Crystal record: SrLaAg2P2 (P-3m1)

This crystal was built from BaLaPd2Sb2 (P-3m1) by replacing Ba by Sr, then replacing Pd by Ag, then replacing Sb by P.

The geometry is from r2SCAN (500 eV cutoff) under symmetry constraints. Values from the hybrid HSE06, PBEsol and the machine-learned potential PET-MAD-S 1.6 follow a separate relaxation.

Computing times, on virtual CPUs of a shared Intel Xeon server
Method | k-points | One run
r2SCAN | 9×9×4 | 80 s on 1 CPU
PBEsol | 9×9×4 | 57 s on 1 CPU
r2SCAN+SOC | 9×9×4 | 2.2 min on 1 CPU
HSE06 | 7×7×3 | 81 s on 2 CPUs
PET-MAD-S 1.6 | n/a | under 1 s on 1 CPU
One run is the wall time to compute the 6-atom cell from scratch, at fixed geometry with those k-points, plus any analysis of its bands, orbitals and charges, which differs between methods.

The formation energy's elemental references include orthorhombic P. HSE06 tends to make a metal's bands too wide and its moments too large, so a GGA is often nearer to measurement. The density of states is a broadened average over interpolated bands, and can be 20% or more from the value at the Fermi level itself.

The crystal is trigonal (P-3m1). Its primitive cell in POSCAR format:
SrLaAg2P2
1.0
4.3497 0 0
-2.1749 3.767 0
0 0 8.4149
Ag P Sr La
2 2 1 1
Direct
0.3333 0.6667 0.262
0.6667 0.3333 0.738
0.3333 0.6667 0.746
0.6667 0.3333 0.254
0 0 0
0 0 0.5

Formation energy (eV/atom): r2SCAN gives −0.907, HSE06 gives −0.870, PBEsol gives −0.832, PET-MAD-S 1.6 gives −0.902
Volume per atom (Å³): r2SCAN gives 22.98, HSE06 gives 22.95, PBEsol gives 22.15, PET-MAD-S 1.6 gives 23.01
Bulk modulus (GPa): HSE06 gives 71, PBEsol gives 76, PET-MAD-S 1.6 gives 64
Density of states at E_F (states/eV per atom): r2SCAN gives 0.34, HSE06 gives 0.30, PBEsol gives 0.38
Shear modulus (GPa): HSE06 gives 40, PBEsol gives 42, PET-MAD-S 1.6 gives 32
Debye temperature from elasticity (K): HSE06 gives 299, PBEsol gives 305, PET-MAD-S 1.6 gives 270

It has no band gap in r2SCAN. It has none in HSE06 either.

At 0 K, r2SCAN finds no imaginary vibration at the zone centre.